Trigonal PdAuSiSb from first principles

PdAuSiSb was built from PdAuSnSb (P3m1; itself made from PdAuSn2 by substitution) by replacing Sn by Si.

How was it computed?
The DFT code relaxed the cell in PBEsol, with the DFT code's soft PAW datasets, plane waves to 420 eV, Gaussian smearing of 0.1 eV. A copy was also relaxed with the machine-learned potential PET-OMAD-S.

Computing times, on virtual CPUs of a shared Intel Xeon (Granite Rapids) server
Method | k-points | One run
PBEsol | 10×10×6 | 56 s on 1 CPU
r2SCAN | 10×10×6 | 2.5 min on 1 CPU
PET-OMAD-S | n/a | under 1 s on 1 CPU
One run is the wall time to compute the 4-atom cell from scratch, at fixed geometry with those k-points, plus any analysis of its bands, orbitals and charges, which differs between methods.

A machine-learned potential finds that this structure, once disturbed, distorts and gains at least 42 meV per atom. The plasma energy is the unscreened one, from the bands' slopes on the Fermi surface, which was sampled on a fine grid of its own, and not on the k-mesh. It is not the plasmon's energy, which is shifted by transitions between bands. Among metals that have been measured, Drude fits to optical data mostly come within 10% of such values for simple and noble metals. They are up to about 40% lower for transition metals and their compounds, and lower still for strongly correlated ones. The mean over directions is a root mean square. Spin-orbit coupling can matter with Au: in tests on metals with 5d elements, it lowered the plasma energy by 5% typically and 17% at most. The product ρλ of resistivity and mean free path follows from the Fermi surface alone, which was sampled on a fine grid of its own, and not on the k-mesh. It assumes one mean free path λ for all electrons, and gives neither ρ nor λ by itself. The smaller it is, the less resistivity a thin film's or wire's surfaces add. As a guide to real films it is rough: among metals that have been measured, fits to resistivity against thickness match it for some, and are larger for most, at times tenfold. The mean over directions is a harmonic one. Spin-orbit coupling can matter with Au: in tests on W and Pt, it raised ρλ by 10 to 25%.

Where are the atoms?
The crystal is trigonal (P3m1). Its primitive cell in POSCAR format:
PdAuSiSb
1.0
3.969 0 0
-1.9845 3.4373 0
0 0 5.6164
Pd Si Sb Au
1 1 1 1
Direct
0 0 0.0198
0.3333 0.6667 0.2241
0.6667 0.3333 0.768
0 0 0.488

What is known of its stability?
At 0 K, PBEsol finds it unstable against strain, though r2SCAN in a DFT program finds no imaginary vibration at the zone centre.

What does the calculation predict?
Formation energy (eV/atom): PBEsol gives −0.163, PET-OMAD-S gives −0.170
Volume per atom (Å³): PBEsol gives 19.16, PET-OMAD-S gives 19.05
Drude plasma energy (mean over directions), in eV: PBEsol gives 6.64
Resistivity times mean free path, ρλ (mean over directions), in 10⁻¹⁶ Ω m²: PBEsol gives 10.4

It has no band gap in PBEsol.